Relaxed structures: ScB2

In ScB2, a fraction x of the Sc atoms was replaced by Lu. Every composition used one cell of 12 atoms with 4 of these sites, and the atoms and the lattice relaxed.

LuSc3B8 (P6/mmm), relaxed in PBEsol (our DFT code):
{"group": "P6/mmm", "cell": {"a": 6.296, "c": 3.529}, "sites": [["B", "2d", "1/3", "2/3", 0.5], ["B", "6m", 0.1685, 0.3369, 0.5], ["Lu", "1a", 0, 0, 0], ["Sc", "3f", 0, 0.5, 0]]}

LuSc3B8 (P6/mmm), relaxed in r2SCAN+SOC (our DFT code):
{"group": "P6/mmm", "cell": {"a": 6.329, "c": 3.568}, "sites": [["B", "2d", "1/3", "2/3", 0.5], ["B", "6m", 0.1685, 0.3371, 0.5], ["Lu", "1a", 0, 0, 0], ["Sc", "3f", 0, 0.5, 0]]}

LuSc3B8 (P6/mmm), relaxed in HSE06 (our DFT code):
{"group": "P6/mmm", "cell": {"a": 6.325, "c": 3.563}, "sites": [["B", "2d", "1/3", "2/3", 0.5], ["B", "6m", 0.1689, 0.3377, 0.5], ["Lu", "1a", 0, 0, 0], ["Sc", "3f", 0, 0.5, 0]]}

LuSc3B8 (P6/mmm), relaxed in HISS (our DFT code):
{"group": "P6/mmm", "cell": {"a": 6.309, "c": 3.556}, "sites": [["B", "2d", "1/3", "2/3", 0.5], ["B", "6m", 0.1688, 0.3376, 0.5], ["Lu", "1a", 0, 0, 0], ["Sc", "3f", 0, 0.5, 0]]}

LuScB4 (Pmmm), relaxed in r2SCAN (our DFT code):
{"group": "Pmmm", "cell": {"a": 3.187, "b": 3.612, "c": 5.521}, "sites": [["B", "2r", 0, 0.5, 0.329], ["B", "2t", 0.5, 0.5, 0.163], ["Lu", "1d", 0.5, 0, 0.5], ["Sc", "1a", 0, 0, 0]]}

LuScB4 (Pmmm), relaxed in PBEsol (our DFT code):
{"group": "Pmmm", "cell": {"a": 3.17, "b": 3.57, "c": 5.49}, "sites": [["B", "2r", 0, 0.5, 0.3293], ["B", "2t", 0.5, 0.5, 0.1633], ["Lu", "1d", 0.5, 0, 0.5], ["Sc", "1a", 0, 0, 0]]}

LuScB4 (Pmmm), relaxed in LDA (VASP):
{"group": "Pmmm", "cell": {"a": 3.149, "b": 3.549, "c": 5.454}, "sites": [["B", "2r", 0, 0.5, 0.3292], ["B", "2t", 0.5, 0.5, 0.1632], ["Lu", "1d", 0.5, 0, 0.5], ["Sc", "1a", 0, 0, 0]]}

LuScB4 (Pmmm), relaxed in TM (VASP):
{"group": "Pmmm", "cell": {"a": 3.169, "b": 3.585, "c": 5.488}, "sites": [["B", "2r", 0, 0.5, 0.3296], ["B", "2t", 0.5, 0.5, 0.1634], ["Lu", "1d", 0.5, 0, 0.5], ["Sc", "1a", 0, 0, 0]]}

LuScB4 (Pmmm), relaxed in r2SCAN+SOC (our DFT code):
{"group": "Pmmm", "cell": {"a": 3.186, "b": 3.608, "c": 5.519}, "sites": [["B", "2r", 0, 0.5, 0.3291], ["B", "2t", 0.5, 0.5, 0.1631], ["Lu", "1d", 0.5, 0, 0.5], ["Sc", "1a", 0, 0, 0]]}

LuScB4 (Pmmm), relaxed in HSE06 (our DFT code):
{"group": "Pmmm", "cell": {"a": 3.187, "b": 3.613, "c": 5.522}, "sites": [["B", "2r", 0, 0.5, 0.3283], ["B", "2t", 0.5, 0.5, 0.1625], ["Lu", "1d", 0.5, 0, 0.5], ["Sc", "1a", 0, 0, 0]]}

LuScB4 (Pmmm), relaxed in HISS (our DFT code):
{"group": "Pmmm", "cell": {"a": 3.178, "b": 3.606, "c": 5.507}, "sites": [["B", "2r", 0, 0.5, 0.3284], ["B", "2t", 0.5, 0.5, 0.1626], ["Lu", "1d", 0.5, 0, 0.5], ["Sc", "1a", 0, 0, 0]]}

Lu3ScB8 (P6/mmm), relaxed in PBEsol (our DFT code):
{"group": "P6/mmm", "cell": {"a": 6.383, "c": 3.61}, "sites": [["B", "2d", "1/3", "2/3", 0.5], ["B", "6m", 0.1648, 0.3296, 0.5], ["Lu", "3f", 0, 0.5, 0], ["Sc", "1a", 0, 0, 0]]}

Lu3ScB8 (P6/mmm), relaxed in r2SCAN+SOC (our DFT code):
{"group": "P6/mmm", "cell": {"a": 6.415, "c": 3.646}, "sites": [["B", "2d", "1/3", "2/3", 0.5], ["B", "6m", 0.1647, 0.3294, 0.5], ["Lu", "3f", 0, 0.5, 0], ["Sc", "1a", 0, 0, 0]]}

Lu3ScB8 (P6/mmm), relaxed in HSE06 (our DFT code):
{"group": "P6/mmm", "cell": {"a": 6.425, "c": 3.66}, "sites": [["B", "2d", "1/3", "2/3", 0.5], ["B", "6m", 0.1644, 0.3287, 0.5], ["Lu", "3f", 0, 0.5, 0], ["Sc", "1a", 0, 0, 0]]}

Lu3ScB8 (P6/mmm), relaxed in HISS (our DFT code):
{"group": "P6/mmm", "cell": {"a": 6.406, "c": 3.654}, "sites": [["B", "2d", "1/3", "2/3", 0.5], ["B", "6m", 0.1644, 0.3288, 0.5], ["Lu", "3f", 0, 0.5, 0], ["Sc", "1a", 0, 0, 0]]}

LuB2 (P6/mmm), relaxed in TM (VASP):
{"group": "P6/mmm", "cell": {"a": 3.206, "c": 3.649}, "sites": [["B", "2d", "1/3", "2/3", 0.5], ["Lu", "1a", 0, 0, 0]]}

LuB2 (P6/mmm), relaxed in r2SCAN+SOC (our DFT code):
{"group": "P6/mmm", "cell": {"a": 3.228, "c": 3.681}, "sites": [["B", "2d", "1/3", "2/3", 0.5], ["Lu", "1a", 0, 0, 0]]}

LuB2 (P6/mmm), relaxed in HSE06 (our DFT code):
{"group": "P6/mmm", "cell": {"a": 3.237, "c": 3.705}, "sites": [["B", "2d", "1/3", "2/3", 0.5], ["Lu", "1a", 0, 0, 0]]}

LuB2 (P6/mmm), relaxed in HISS (our DFT code):
{"group": "P6/mmm", "cell": {"a": 3.227, "c": 3.699}, "sites": [["B", "2d", "1/3", "2/3", 0.5], ["Lu", "1a", 0, 0, 0]]}
